MoWB8 (C2/m)

MoWB8 was modelled from MoCrB8 (C2/m; itself made from CrB4 by substitution) by replacing Cr by W.

Method
We optimised the atoms and lattice with plane-wave PBEsol in GPAW, keeping the symmetry. For comparison we relaxed it with the machine-learned potential PET-MAD-S 1.6.

Computing times, on virtual CPUs of a shared server
Method | k-points | One run
PBEsol (GPAW) | 11×11×4 | 4.4 min on 4 CPUs
PET-MAD-S 1.6 | n/a | under 1 s on 1 CPU
One run is the wall time to compute the 10-atom cell from scratch, at fixed geometry with those k-points, plus any analysis of its bands, orbitals and charges, which differs between methods.

The density of states is a broadened average over interpolated bands, and can be 20% or more from the value at the Fermi level itself.

Structure
The crystal is monoclinic (C2/m). Its primitive cell in POSCAR format:
MoWB8
1.0
0.5731 -1.4742 3.7562
0.5729 1.475 3.756
-7.5982 -0.0007 -0.0015
B W Mo
8 1 1
Direct
0.0778 0.0778 0.7329
0.2676 0.2676 0.9219
0.2324 0.2323 0.5779
0.4222 0.4222 0.7682
0.5778 0.5778 0.2318
0.7676 0.7677 0.4221
0.7324 0.7324 0.0781
0.9222 0.9222 0.2671
0.5 0.5 0.5
0 0 0

Properties
Property | Method and value
Formation energy (eV/atom) | PBEsol gives −0.187, PET-MAD-S 1.6 gives −0.189
Volume per atom (Å³) | PBEsol gives 8.42, PET-MAD-S 1.6 gives 8.42
Bulk modulus (GPa) | PET-MAD-S 1.6 gives 292
Density of states at E_F (states/eV per atom) | PBEsol gives 0.09

It has no band gap in PBEsol, and the states at the Fermi level are mainly Mo d, W d and B p.

Stability
At 0 K, PET-MAD-S 1.6 finds it unstable, with imaginary vibration in a supercell of 40 atoms (down to 146i cm⁻¹).